Relaxed structures: In4GaP2As3

The amount of Te in In4GaP2As3 was varied, by putting it in place of one P atom (next to 4 In) in cells of 30 and 20 atoms. In each cell the atoms and the lattice relaxed.

Te substituting for P (next to 4 In) in In4GaP2As3 (R3m), 16.7% Te, relaxed in PBEsol (VASP):
30
Lattice="0.0162 7.3492 0.0004 6.389 3.6887 0.0008 -2.1313 -1.2305 -17.1817" pbc="T T T"
P -0.005 2.45 -17.077
Te 4.251 2.454 -17.063
P 2.135 6.12 -17.077
In 1.906 1.1 -16.086
In 0.223 4.776 -16.071
In 4.264 5.154 -16.071
P 2.098 1.211 -13.571
P 0.028 4.904 -13.556
P 4.277 4.921 -13.556
Ga 0.027 0.016 -12.953
Ga 2.137 3.684 -12.966
Ga 4.275 7.358 -12.965
As -0.009 -0.005 -10.505
As 2.134 3.67 -10.507
As 4.262 7.363 -10.507
In 0.002 2.451 -9.609
In 4.258 2.459 -9.592
In 2.14 6.126 -9.609
As 0.006 2.431 -6.969
As 4.273 2.467 -6.959
As 2.125 6.139 -6.969
In 2.153 1.243 -6.061
In 0.018 4.876 -6.064
In 4.248 4.926 -6.064
As 2.167 1.251 -3.415
As 0.006 4.85 -3.417
As 4.219 4.93 -3.417
In 0.001 0.001 -2.757
In 2.134 3.681 -2.468
In 4.271 7.357 -2.468

Te substituting for P (next to 4 In) in In4GaP2As3 (R3m), 25% Te, relaxed in PBEsol (VASP):
20
Lattice="2.121 3.6737 0 -2.121 3.6737 0 2.121 -1.2246 35.0796" pbc="T T T"
Te 2.121 3.674 0.018
In 0 2.449 1.5
P 0 2.449 4.027
Ga 0 4.898 4.669
As 0 4.898 7.111
In 2.121 3.674 8.044
As 2.121 3.674 10.665
In 0 2.449 11.592
As 0 2.449 14.213
In 0 4.898 15.135
P 2.121 1.225 17.676
In 2.121 3.674 18.486
P 2.121 3.674 21.044
Ga 0 2.449 21.64
As 0 2.449 24.111
In 2.121 1.225 25.002
As 2.121 1.225 27.657
In 2.121 3.674 28.556
As 2.121 3.674 31.237
In 0 2.449 32.102
